Relaxed structures: BaHg2Si2Se7

Biaxial strain was applied to BaHg2Si2Se7 in the (001) plane. Positive strain is tensile. Indices refer to the conventional cell of the ordered crystal (Pc). The atoms and the rest of the lattice relaxed, so that the only stress is the imposed one.

BaHg2Si2Se7 (Pc), +1% biaxial strain in the (001) plane, relaxed in PBEsol (GPAW):
{"group": "Pc", "cell": {"a": 7.177, "b": 7.639, "c": 14.372, "beta": 117.59}, "sites": [["Ba", "2a", 0.4854, 0.2678, 0.4476], ["Hg", "2a", 0.0016, 0.0371, 0.9738], ["Hg", "2a", 0.8074, 0.4152, 0.2949], ["Se", "2a", 0.0616, 0.2862, 0.4724], ["Se", "2a", 0.143, 0.3093, 0.9174], ["Se", "2a", 0.1895, 0.0249, 0.7168], ["Se", "2a", 0.4171, 0.4854, 0.7398], ["Se", "2a", 0.6422, 0.1514, 0.9637], ["Se", "2a", 0.6663, 0.0593, 0.7028], ["Se", "2a", 0.8842, 0.4637, 0.6419], ["Si", "2a", 0.496, 0.2022, 0.7889], ["Si", "2a", 0.9739, 0.2259, 0.748]]}

BaHg2Si2Se7 (Pc), +2% biaxial strain in the (001) plane, relaxed in PBEsol (GPAW):
{"group": "Pc", "cell": {"a": 7.248, "b": 7.714, "c": 14.337, "beta": 118.18}, "sites": [["Ba", "2a", 0.4842, 0.2658, 0.446], ["Hg", "2a", 0.8062, 0.4277, 0.2971], ["Hg", "2a", 0.9993, 0.0276, 0.9733], ["Se", "2a", 0.0683, 0.291, 0.4715], ["Se", "2a", 0.1419, 0.2998, 0.9194], ["Se", "2a", 0.1881, 0.0238, 0.7163], ["Se", "2a", 0.4182, 0.4792, 0.7405], ["Se", "2a", 0.6461, 0.1454, 0.9642], ["Se", "2a", 0.6627, 0.0581, 0.7007], ["Se", "2a", 0.8852, 0.4572, 0.6427], ["Si", "2a", 0.4956, 0.1978, 0.7882], ["Si", "2a", 0.9723, 0.2209, 0.7481]]}

BaHg2Si2Se7 (Pc), +3% biaxial strain in the (001) plane, relaxed in PBEsol (GPAW) (doubtful):
{"group": "Pc", "cell": {"a": 7.319, "b": 7.79, "c": 14.286, "beta": 118.64}, "sites": [["Ba", "2a", 0.4826, 0.2638, 0.445], ["Hg", "2a", 0.8058, 0.4361, 0.2987], ["Hg", "2a", 0.9971, 0.0209, 0.9725], ["Se", "2a", 0.0726, 0.2932, 0.4704], ["Se", "2a", 0.1399, 0.2936, 0.9214], ["Se", "2a", 0.1874, 0.0251, 0.716], ["Se", "2a", 0.4204, 0.4751, 0.7414], ["Se", "2a", 0.6495, 0.1406, 0.9648], ["Se", "2a", 0.6602, 0.059, 0.6988], ["Se", "2a", 0.8858, 0.453, 0.6429], ["Si", "2a", 0.4956, 0.1954, 0.7878], ["Si", "2a", 0.9711, 0.2185, 0.7483]]}

BaHg2Si2Se7 (Pc), +3% biaxial strain in the (001) plane, other dimensions held, relaxed in PBEsol (GPAW):
{"group": "Pc", "cell": {"a": 7.319, "b": 7.79, "c": 14.533, "beta": 117.73}, "sites": [["Ba", "2a", 0.4887, 0.2802, 0.4495], ["Hg", "2a", 0.8118, 0.4467, 0.3049], ["Hg", "2a", 0.9923, 0.0096, 0.9689], ["Se", "2a", 0.0736, 0.3046, 0.4727], ["Se", "2a", 0.1352, 0.2806, 0.9168], ["Se", "2a", 0.1843, 0.0201, 0.712], ["Se", "2a", 0.4261, 0.4675, 0.7459], ["Se", "2a", 0.6405, 0.1253, 0.958], ["Se", "2a", 0.6607, 0.0529, 0.6977], ["Se", "2a", 0.8909, 0.451, 0.6489], ["Si", "2a", 0.4936, 0.1853, 0.7859], ["Si", "2a", 0.9704, 0.211, 0.7469]]}
